Relaxed structures: RuNiCuAl

A uniaxial stress strained RuNiCuAl along [001]. Positive strain is tensile. The atoms and the rest of the lattice relaxed, so that the only stress is the imposed one.

RuNiCuAl (P4mm), -2% uniaxial strain along [001], relaxed in PBEsol (Quantum ESPRESSO) (doubtful):
{"group": "P4mm", "cell": {"a": 2.939, "c": 5.553}, "sites": [["Al", "1a", 0, 0, 0.986], ["Cu", "1a", 0, 0, 0.5151], ["Ni", "1b", 0.5, 0.5, 0.7459], ["Ru", "1b", 0.5, 0.5, 0.2531]]}

RuNiCuAl (P4mm), -1% uniaxial strain along [001], relaxed in PBEsol (Quantum ESPRESSO) (doubtful):
{"group": "P4mm", "cell": {"a": 2.927, "c": 5.61}, "sites": [["Al", "1a", 0, 0, 0.9855], ["Cu", "1a", 0, 0, 0.5152], ["Ni", "1b", 0.5, 0.5, 0.7464], ["Ru", "1b", 0.5, 0.5, 0.2529]]}

RuNiCuAl (P4mm), +1% uniaxial strain along [001], relaxed in PBEsol (Quantum ESPRESSO) (doubtful):
{"group": "P4mm", "cell": {"a": 2.903, "c": 5.723}, "sites": [["Al", "1a", 0, 0, 0.9848], ["Cu", "1a", 0, 0, 0.5152], ["Ni", "1b", 0.5, 0.5, 0.7476], ["Ru", "1b", 0.5, 0.5, 0.2524]]}

RuNiCuAl (P4mm), +2% uniaxial strain along [001], relaxed in PBEsol (Quantum ESPRESSO) (doubtful):
{"group": "P4mm", "cell": {"a": 2.892, "c": 5.78}, "sites": [["Al", "1a", 0, 0, 0.9845], ["Cu", "1a", 0, 0, 0.5152], ["Ni", "1b", 0.5, 0.5, 0.7482], ["Ru", "1b", 0.5, 0.5, 0.2521]]}

RuNiCuAl (P4mm), +2% uniaxial strain along [001], other dimensions held, relaxed in PBEsol (Quantum ESPRESSO) (doubtful):
{"group": "P4mm", "cell": {"a": 2.916, "c": 5.78}, "sites": [["Al", "1a", 0, 0, 0.9854], ["Cu", "1a", 0, 0, 0.5148], ["Ni", "1b", 0.5, 0.5, 0.7477], ["Ru", "1b", 0.5, 0.5, 0.2522]]}
